Crystal record: WMoP3As (Cm)

The starting structure is that of WP2 (C2/m), with 1/2 of the W replaced by Mo and 1/4 of the P replaced by As in one ordered arrangement.

The geometry is from PBE (GPAW, 500 eV cutoff) under symmetry constraints. Values from the machine-learned potential PET-OMAD-S follow a separate relaxation.

Computing times, on virtual CPUs of a shared server
Method | k-points | One run
PBE (GPAW) | 12×12×5 | 3.3 min on 4 CPUs
r2SCAN+rVV10 (VASP) | 12×12×5 | not given
PET-OMAD-S | n/a | under 1 s on 1 CPU
One run is the wall time to compute the 6-atom cell from scratch, at fixed geometry with those k-points, plus any analysis of its bands, orbitals and charges, which differs between methods.

The density of states is a broadened average over interpolated bands, and can be 20% or more from the value at the Fermi level itself. The formation energy's elemental references include orthorhombic P.

Method | Formation energy (eV/atom) | Bulk modulus (GPa) | Density of states within 0.4 eV of E_F (states/eV per atom)
PBE | −0.356 | n/a | 0.36
PET-OMAD-S | −0.453 | 174 | n/a

At 0 K, PET-OMAD-S finds no imaginary vibration in a supercell of 48 atoms.

The crystal is monoclinic (Cm). Its primitive cell in POSCAR format:
WMoP3As
1.0
4.3402 -1.6098 0.0422
4.3402 1.6098 0.0422
-3.6883 0 6.6032
P As Mo W
3 1 1 1
Direct
0.8475 0.8475 0.9695
0.4034 0.4034 0.5978
0.6041 0.6041 0.4
0.1342 0.1342 0.0277
0.1588 0.1588 0.7021
0.8521 0.8521 0.3029